Relaxed structures: MgCd2HgS4

In MgCd2HgS4, one Mg atom in 4 was replaced by Be, Cu or Ag. All runs used one cell of 32 atoms, in which the atoms and the lattice relaxed.

MgCd2HgS4 (I-42m), relaxed in r2SCAN+D3(BJ)-ATM:
{"group": "I-42m", "cell": {"a": 5.804, "c": 11.644}, "sites": [["Cd", "4d", 0, 0.5, 0.25], ["Hg", "2b", 0, 0, 0.5], ["Mg", "2a", 0, 0, 0], ["S", "8i", 0.2407, 0.2407, 0.8773]]}

MgCd2HgS4 (I-42m), relaxed in r2SCAN0:
{"group": "I-42m", "cell": {"a": 5.802, "c": 11.653}, "sites": [["Cd", "4d", 0, 0.5, 0.25], ["Hg", "2b", 0, 0, 0.5], ["Mg", "2a", 0, 0, 0], ["S", "8i", 0.2416, 0.2416, 0.8775]]}

Be substituting for Mg in MgCd2HgS4 (I-42m), 1 in 4, relaxed in r2SCAN:
{"group": "I-4m2", "cell": {"a": 8.171, "c": 23.109}, "sites": [["Be", "2a", 0, 0, 0], ["Cd", "16j", 0.2421, 0.2427, 0.1222], ["Hg", "4e", 0, 0, 0.2571], ["Hg", "4f", 0, 0.5, 0.5011], ["Mg", "2b", 0, 0, 0.5], ["Mg", "2c", 0, 0.5, 0.25], ["Mg", "2d", 0, 0.5, 0.75], ["S", "8i", 0, 0.2172, 0.9464], ["S", "8i", 0, 0.2413, 0.4386], ["S", "8i", 0, 0.2539, 0.1903], ["S", "8i", 0, 0.266, 0.6842]]}

Be substituting for Mg in MgCd2HgS4 (I-42m), 1 in 4, relaxed in PBEsol:
{"group": "I-4m2", "cell": {"a": 8.101, "c": 22.976}, "sites": [["Be", "2a", 0, 0, 0], ["Cd", "16j", 0.2421, 0.2423, 0.1221], ["Hg", "4e", 0, 0, 0.257], ["Hg", "4f", 0, 0.5, 0.5009], ["Mg", "2b", 0, 0, 0.5], ["Mg", "2c", 0, 0.5, 0.25], ["Mg", "2d", 0, 0.5, 0.75], ["S", "8i", 0, 0.2179, 0.9466], ["S", "8i", 0, 0.2428, 0.4382], ["S", "8i", 0, 0.2521, 0.1901], ["S", "8i", 0, 0.2645, 0.6838]]}

Be substituting for Mg in MgCd2HgS4 (I-42m), 1 in 4, relaxed in r2SCAN+D3(BJ)-ATM:
{"group": "I-4m2", "cell": {"a": 8.137, "c": 23.021}, "sites": [["Be", "2a", 0, 0, 0], ["Cd", "16j", 0.2418, 0.2427, 0.1222], ["Hg", "4e", 0, 0, 0.2575], ["Hg", "4f", 0, 0.5, 0.5015], ["Mg", "2b", 0, 0, 0.5], ["Mg", "2c", 0, 0.5, 0.25], ["Mg", "2d", 0, 0.5, 0.75], ["S", "8i", 0, 0.217, 0.9465], ["S", "8i", 0, 0.2415, 0.4386], ["S", "8i", 0, 0.2537, 0.1905], ["S", "8i", 0, 0.2663, 0.6841]]}

Be substituting for Mg in MgCd2HgS4 (I-42m), 1 in 4, relaxed in r2SCAN0:
{"group": "I-4m2", "cell": {"a": 8.132, "c": 23.057}, "sites": [["Be", "2a", 0, 0, 0], ["Cd", "16j", 0.2424, 0.2429, 0.1222], ["Hg", "4e", 0, 0, 0.2567], ["Hg", "4f", 0, 0.5, 0.501], ["Mg", "2b", 0, 0, 0.5], ["Mg", "2c", 0, 0.5, 0.25], ["Mg", "2d", 0, 0.5, 0.75], ["S", "8i", 0, 0.2184, 0.9464], ["S", "8i", 0, 0.242, 0.4387], ["S", "8i", 0, 0.2534, 0.1903], ["S", "8i", 0, 0.265, 0.6845]]}

Be substituting for Mg in MgCd2HgS4 (I-42m), 1 in 4, relaxed in HSE06:
{"group": "I-4m2", "cell": {"a": 8.168, "c": 23.151}, "sites": [["Be", "2a", 0, 0, 0], ["Cd", "16j", 0.2427, 0.2427, 0.1222], ["Hg", "4e", 0, 0, 0.2562], ["Hg", "4f", 0, 0.5, 0.5004], ["Mg", "2b", 0, 0, 0.5], ["Mg", "2c", 0, 0.5, 0.25], ["Mg", "2d", 0, 0.5, 0.75], ["S", "8i", 0, 0.218, 0.9465], ["S", "8i", 0, 0.2417, 0.4387], ["S", "8i", 0, 0.2538, 0.1901], ["S", "8i", 0, 0.2647, 0.6846]]}

Cu substituting for Mg in MgCd2HgS4 (I-42m), 1 in 4, spin-polarized, relaxed in r2SCAN:
{"group": "I-4m2", "cell": {"a": 8.163, "c": 23.436}, "sites": [["Cd", "16j", 0.2464, 0.2473, 0.1235], ["Cu", "2a", 0, 0, 0], ["Hg", "4e", 0, 0, 0.2528], ["Hg", "4f", 0, 0.5, 0.504], ["Mg", "2b", 0, 0, 0.5], ["Mg", "2c", 0, 0.5, 0.25], ["Mg", "2d", 0, 0.5, 0.75], ["S", "8i", 0, 0.2272, 0.942], ["S", "8i", 0, 0.2433, 0.4393], ["S", "8i", 0, 0.2571, 0.1893], ["S", "8i", 0, 0.2618, 0.6866]]}

Cu substituting for Mg in MgCd2HgS4 (I-42m), 1 in 4, spin-polarized, relaxed in PBEsol:
{"group": "I-4m2", "cell": {"a": 8.09, "c": 23.297}, "sites": [["Cd", "16j", 0.2463, 0.2464, 0.1233], ["Cu", "2a", 0, 0, 0], ["Hg", "4e", 0, 0, 0.2529], ["Hg", "4f", 0, 0.5, 0.5038], ["Mg", "2b", 0, 0, 0.5], ["Mg", "2c", 0, 0.5, 0.25], ["Mg", "2d", 0, 0.5, 0.75], ["S", "8i", 0, 0.227, 0.9424], ["S", "8i", 0, 0.245, 0.439], ["S", "8i", 0, 0.2552, 0.1889], ["S", "8i", 0, 0.2603, 0.6861]]}

Cu substituting for Mg in MgCd2HgS4 (I-42m), 1 in 4, spin-polarized, relaxed in r2SCAN+D3(BJ)-ATM:
{"group": "I-4m2", "cell": {"a": 8.127, "c": 23.358}, "sites": [["Cd", "16j", 0.2463, 0.2474, 0.1235], ["Cu", "2a", 0, 0, 0], ["Hg", "4e", 0, 0, 0.2529], ["Hg", "4f", 0, 0.5, 0.5043], ["Mg", "2b", 0, 0, 0.5], ["Mg", "2c", 0, 0.5, 0.25], ["Mg", "2d", 0, 0.5, 0.75], ["S", "8i", 0, 0.2269, 0.942], ["S", "8i", 0, 0.2434, 0.4394], ["S", "8i", 0, 0.2571, 0.1893], ["S", "8i", 0, 0.262, 0.6866]]}

Ag substituting for Mg in MgCd2HgS4 (I-42m), 1 in 4, spin-polarized, relaxed in r2SCAN:
{"group": "I-4m2", "cell": {"a": 8.198, "c": 23.644}, "sites": [["Ag", "2a", 0, 0, 0], ["Cd", "16j", 0.2487, 0.2489, 0.3747], ["Hg", "4e", 0, 0, 0.2485], ["Hg", "4f", 0, 0.5, 0.5019], ["Mg", "2b", 0, 0, 0.5], ["Mg", "2c", 0, 0.5, 0.25], ["Mg", "2d", 0, 0.5, 0.75], ["S", "8i", 0, 0.2423, 0.439], ["S", "8i", 0, 0.2444, 0.9368], ["S", "8i", 0, 0.2572, 0.6894], ["S", "8i", 0, 0.2605, 0.1882]]}

Ag substituting for Mg in MgCd2HgS4 (I-42m), 1 in 4, spin-polarized, relaxed in PBEsol:
{"group": "I-4m2", "cell": {"a": 8.128, "c": 23.475}, "sites": [["Ag", "2a", 0, 0, 0], ["Cd", "16j", 0.2493, 0.2495, 0.625], ["Hg", "4e", 0, 0, 0.249], ["Hg", "4f", 0, 0.5, 0.502], ["Mg", "2b", 0, 0, 0.5], ["Mg", "2c", 0, 0.5, 0.25], ["Mg", "2d", 0, 0.5, 0.75], ["S", "8i", 0, 0.2432, 0.9374], ["S", "8i", 0, 0.2441, 0.4388], ["S", "8i", 0, 0.2561, 0.6888], ["S", "8i", 0, 0.2584, 0.1879]]}

Ag substituting for Mg in MgCd2HgS4 (I-42m), 1 in 4, spin-polarized, relaxed in r2SCAN+D3(BJ)-ATM:
{"group": "I-4m2", "cell": {"a": 8.163, "c": 23.563}, "sites": [["Ag", "2a", 0, 0, 0], ["Cd", "16j", 0.2486, 0.2488, 0.3747], ["Hg", "4e", 0, 0, 0.2484], ["Hg", "4f", 0, 0.5, 0.5019], ["Mg", "2b", 0, 0, 0.5], ["Mg", "2c", 0, 0.5, 0.25], ["Mg", "2d", 0, 0.5, 0.75], ["S", "8i", 0, 0.2422, 0.4391], ["S", "8i", 0, 0.2442, 0.9368], ["S", "8i", 0, 0.2573, 0.6895], ["S", "8i", 0, 0.2606, 0.1882]]}
